Crystal record: CH8N4O4Te (P-1)

This crystal was derived from CH8N4O4S (P-1) by replacing S by Te.

Method
Our DFT code relaxed the cell in r2SCAN+D3(BJ), with our DFT code's soft PAW datasets, plane waves to 500 eV, Gaussian smearing of 0.02 eV. That geometry also served for the hybrid HSE06+D3(BJ) (our DFT code).

Computing times, on virtual CPUs of a shared AMD EPYC server
Method | k-points | One run
r2SCAN+D3(BJ) (our DFT code) | 4×3×3 | 76 s on 1 CPU
r2SCAN+D3(BJ) (VASP) | 4×3×3 | not given
r2SCAN+D4 (VASP) | 4×3×3 | not given
HSEsol (VASP) | 3×2×2 | not given
HSE06+D3(BJ) (our DFT code) | 3×2×2 | 1.9 min on 1 CPU
HSE06+BSE (VASP) | 4×4×3 | not given
One run is the wall time to compute the 36-atom cell from scratch, at fixed geometry with those k-points, plus any analysis of its bands, orbitals and charges, which differs between methods. Semilocal runs correct the energies, forces and stresses of HSEsol (VASP) and HSE06+D3(BJ) (our DFT code) for a coarse k-mesh, and a single run's time leaves them out. The time of a method with +BSE in its name includes its semilocal bands and screening, but not the run whose gap it borrows.

Spin-orbit coupling is left out of the properties listed below, though the crystal holds Te. The formation energy's elemental references include diamond-cubic C. The HSE06+D3(BJ) k-mesh is coarse, which can put its gap about 0.05 eV off.

Properties
Property | r2SCAN+D3(BJ) | HSE06+D3(BJ)
Band gap (eV) | 3.32 | 4.47
Formation energy (eV/atom) | −0.481 | n/a
Volume per atom (Å³) | 9.25 | n/a

In r2SCAN+D3(BJ) the gap is indirect; the valence edge is mainly N p and O p; the conduction edge is mainly O p and Te s. r2SCAN+D3(BJ)-ATM in our DFT code has no result, as its relaxation didn't settle in 14 steps. The machine-learned potential MACE-MPA-0+D3(BJ) has no result, as it relaxes the crystal to another structure. Excitons were added by the Bethe-Salpeter equation (HSE06+BSE, in VASP), on r2SCAN bands moved rigidly to the gap of HSE06+D3(BJ). In tests, such excitons' binding energies lay 10 to 90% above those of published calculations. The ions are held still. In a polar crystal their screening weakens the real binding, at times severalfold if it is well under 1 eV. HSE06's gap is often 1 to 3 eV too narrow in a wide-gap crystal, and about 1 eV in a thin film, which puts the excitons too low by as much, and an index up to 15% too high. In HSE06+BSE, the lowest direct exciton's binding energy is 2.03 eV and the lowest bright exciton's energy is 3.37 eV. The binding energy counts from the smallest direct gap, and that exciton is dark or weak.

Stability
At 0 K, rVV10 in our DFT code finds no imaginary vibration at the zone centre.

Structure
The crystal is triclinic, P-1 (No. 2), with a = 6.797 Å, b = 7.057 Å, c = 7.850 Å, α = 107.4°, β = 107.7°, γ = 97.0°. Its sites are H 2i (0.321, 0.140, 0.613), 2i (0.101, 0.207, 0.663), 2i (0.692, 0.261, 0.044), 2i (0.529, 0.349, 0.166), 2i (0.562, 0.136, 0.319), 2i (0.807, 0.409, 0.278), 2i (0.972, 0.166, 0.128), 2i (0.071, 0.974, 0.195); C 2i (0.803, 0.023, 0.250); N 2i (0.673, 0.298, 0.178), 2i (0.210, 0.119, 0.673), 2i (0.965, 0.066, 0.196), 2i (0.642, 0.119, 0.223); O 2i (0.295, 0.382, 0.127), 2i (0.226, 0.789, 0.137), 2i (0.489, 0.250, 0.514), 2i (0.048, 0.597, 0.361); Te 2i (0.269, 0.622, 0.277).